Crystal record: CaZn2Pb2 (P4/nmm)

CaZn2Pb2 was built from CaZn2Ge2 (P4/nmm; itself made from CaBe2Ge2 by substitution) by replacing Ge by Pb.

PBEsol: plane-wave DFT (GPAW), gave the structure
PET-OMAD-S: machine-learned potential, relaxed for itself
AM05: plane-wave DFT (VASP), relaxed for itself

Computing times, on virtual CPUs of a shared server
Method | k-points | One run
PBEsol (GPAW) | 8×8×3 | 4 min on 8 CPUs
AM05 (VASP) | 8×8×3 | not given
r2SCAN (VASP) | 8×8×3 | not given
PET-OMAD-S | n/a | under 1 s on 1 CPU
One run is the wall time to compute the 10-atom cell from scratch, at fixed geometry with those k-points, plus any analysis of its bands, orbitals and charges, which differs between methods.

A machine-learned potential finds that this structure, once disturbed, distorts and gains at least 11 meV per atom. The density of states is a broadened average over interpolated bands, and can be 20% or more from the value at the Fermi level itself.

The crystal is tetragonal (P4/nmm). Its primitive cell in extended XYZ format, in Å:
10
Lattice="4.6407 0 0 0 4.6407 0 0 0 11.5055" pbc="T T T"
Ca 2.32 0 8.479
Ca 0 2.32 3.027
Zn 0 2.32 9.897
Zn 2.32 0 1.609
Zn 2.32 2.32 5.753
Zn 0 0 5.753
Pb 2.32 2.32 0
Pb 0 0 0
Pb 2.32 0 4.222
Pb 0 2.32 7.284

Formation energy (eV/atom): PBEsol gives −0.139, PET-OMAD-S gives −0.148, AM05 gives −0.091
Volume per atom (Å³): PBEsol gives 24.78, PET-OMAD-S gives 24.96, AM05 gives 25.22
Density of states at E_F (states/eV per atom): PBEsol gives 0.29, AM05 gives 0.29

It has no band gap in PBEsol.

At 0 K, PET-OMAD-S finds it unstable, with imaginary vibration at the zone centre (down to 40i cm⁻¹).